Crystal record: AgAlGeS4 (I-4)

The starting structure is a calculated one from the Alexandria database (agm005055979).

HSE06: hybrid DFT (our DFT code), gave the structure
r2SCAN: meta-GGA DFT (our DFT code), relaxed for itself
RPA@r2SCAN: random-phase approximation (VASP), at the HSE06 geometry
PET-OMAD-S: machine-learned potential, relaxed for itself

Computing times, on virtual CPUs of a shared Intel Xeon server
Method | k-points | One run
HSE06 (our DFT code) | 4×4×4 | 3 min on 1 CPU
r2SCAN (our DFT code) | 6×6×6 | 1.9 min on 1 CPU
mBJ (VASP) | 6×6×6 | not given
DD-r2SCANH (VASP) | 3×3×3 | not given
RPA@r2SCAN (VASP) | n/a | not given
HSE06+BSE (VASP) | 6×6×6 | not given
PET-OMAD-S | n/a | under 1 s on 1 CPU
One run is the wall time to compute the 7-atom cell from scratch, at fixed geometry with those k-points, plus any analysis of its bands, orbitals and charges, which differs between methods. One run of DD-r2SCANH (VASP) leaves out the run for its permittivity. Semilocal runs correct the energies, forces and stresses of HSE06 (our DFT code) for a coarse k-mesh, and a single run's time leaves them out. The time of a method with +BSE in its name includes its semilocal bands and screening, but not the run whose gap it borrows. The RPA's time for a cell covers about twenty starts of its program, on the primitive cell and several k-meshes, which count as one run.

The formation energy's elemental references include the S8 molecule. The RPA's numerical error is about 5 meV per atom in a crystal with a clear gap and 15 in one without, or at times three times that, so it doesn't resolve smaller differences.

The crystal is tetragonal (I-4). Its primitive cell in POSCAR format:
AgAlGeS4
1.0
-2.8861 2.8861 4.8346
2.8861 -2.8861 4.8346
2.8861 2.8861 -4.8346
Al S Ge Ag
1 4 1 1
Direct
0.5 0.5 0
0.1559 0.6124 0.0335
0.3876 0.4211 0.5435
0.5789 0.1223 0.9665
0.8777 0.8441 0.4565
0.25 0.75 0.5
0 0 0

Al has 4 S at 2.27 Å; Ag has 4 S at 2.57 Å; Ge has 4 S at 2.22 Å.

Property | Method and value
Band gap (eV) | HSE06 gives 3.39, r2SCAN gives 2.59
Formation energy (eV/atom) | HSE06 gives −0.680, r2SCAN gives −0.710, RPA@r2SCAN gives −0.794, PET-OMAD-S gives −0.580
Volume per atom (Å³) | HSE06 gives 23.01, r2SCAN gives 22.72, PET-OMAD-S gives 21.84
Bulk modulus (GPa) | PET-OMAD-S gives 39
Harmonic-mean hole mass (m_e) | r2SCAN gives 1.28
Shear modulus (GPa) | PET-OMAD-S gives 19
Debye temperature from elasticity (K) | PET-OMAD-S gives 272

In HSE06 the gap is indirect. Excitons were added by the Bethe-Salpeter equation (HSE06+BSE, in VASP), on r2SCAN bands moved rigidly to the gap of HSE06. In tests, such excitons' binding energies lay 10 to 90% above those of published calculations. The ions are held still. In a polar crystal their screening weakens the real binding, at times severalfold if it is well under 1 eV. The equation's k-mesh and limited bands can put its refractive index 5% off, or 10% near the absorption edge. HSE06's gap is often 1 to 3 eV too narrow in a wide-gap crystal, and about 1 eV in a thin film, which puts the excitons too low by as much, and an index up to 15% too high. In HSE06+BSE, the lowest direct exciton's binding energy is 0.57 eV, the lowest bright exciton's energy is 3.19 eV and the mean refractive index at 589 nm is 2.53. The binding energy counts from the smallest direct gap, and that exciton is dark or weak.

At 0 K, HSE06 finds no imaginary vibration at the zone centre.